Relaxed structures: TiSiC2

Films of TiSiC2 with (11-20) faces were cut to different thicknesses. Each has the bulk's composition, and bare surfaces. Indices refer to the conventional cell of the ordered crystal (R3m). The in-plane lattice was held at the bulk's, and all atoms relaxed.

The (11-20) surface of TiSiC2 (R3m), 4.8 Å film, relaxed in PBE (GPAW):
12
Lattice="5.6815 -0.0012 0 -1.797 5.2363 0 0 0 16.1919" pbc="T T F"
Ti 2.842 2.014 6.421
C 2.742 0.012 6.461
C 4.702 2.648 6.612
Si -0.638 4.438 6.799
C 0.082 0.071 8.096
Si 0.015 1.967 8.096
C 1.844 2.592 8.096
Ti 1.999 4.632 8.096
Si -0.638 4.438 9.393
C 4.702 2.648 9.58
C 2.742 0.012 9.731
Ti 2.842 2.014 9.771

The (11-20) surface of TiSiC2 (R3m), 6.4 Å film, relaxed in PBE (GPAW):
16
Lattice="5.6815 -0.0012 0 -1.797 5.2363 0 0 0 17.7879" pbc="T T F"
Ti 2.835 1.995 6.387
C 2.744 0.004 6.482
C 4.674 2.658 6.664
Si -0.632 4.44 6.888
Si 0.04 1.954 8.049
C 1.841 2.598 8.021
C 0.091 0.056 8.113
Ti 2.004 4.619 8.076
Ti 2.902 2.001 9.711
C -0.807 2.674 9.675
Si -0.859 4.572 9.739
C 0.942 5.216 9.767
Si 0.266 1.821 10.9
C 5.572 0.04 11.124
C 1.845 2.622 11.306
Ti 1.936 4.613 11.401

The (11-20) surface of TiSiC2 (R3m), 8.0 Å film, relaxed in PBE (GPAW):
20
Lattice="5.6815 -0.0012 0 -1.797 5.2363 0 0 0 19.3839" pbc="T T F"
Ti 2.828 1.991 6.379
C 0.909 5.231 6.437
C 4.657 2.639 6.694
Si -0.653 4.428 6.882
C 1.847 2.596 8.024
Ti 2.008 4.616 8.011
C 0.087 0.059 8.132
Si 0.041 1.963 8.102
Ti 2.903 2.009 9.692
C -0.768 2.654 9.692
Si -0.814 4.582 9.692
C 0.988 5.223 9.692
C 0.087 0.059 11.252
Si 0.041 1.963 11.282
C 1.847 2.596 11.36
Ti 2.008 4.616 11.373
Si -0.653 4.428 12.502
C 4.657 2.639 12.69
C 0.909 5.231 12.947
Ti 2.828 1.991 13.005

The (11-20) surface of TiSiC2 (R3m), 9.6 Å film, relaxed in PBE (GPAW):
24
Lattice="5.6815 -0.0012 0 -1.797 5.2363 0 0 0 20.9798" pbc="T T F"
Ti 2.813 1.984 6.365
C 0.891 5.228 6.434
C 4.631 2.636 6.724
Si -0.667 4.425 6.902
C 1.818 2.597 7.989
Ti 2.008 4.611 7.996
Si 0.03 1.956 8.117
C 0.085 0.053 8.157
Ti 2.916 2.001 9.627
C -0.772 2.662 9.714
Si -0.803 4.588 9.733
C 1.01 5.217 9.69
Si 0.096 1.97 11.247
C 0.126 0.044 11.266
C 1.908 2.599 11.29
Ti 2.018 4.619 11.353
C -0.814 2.671 12.823
Si -0.869 4.574 12.863
Ti 2.906 1.993 12.984
C 0.92 5.216 12.991
Si 0.232 1.807 14.078
C 5.529 0.018 14.256
C 1.789 2.61 14.546
Ti 1.915 4.603 14.615
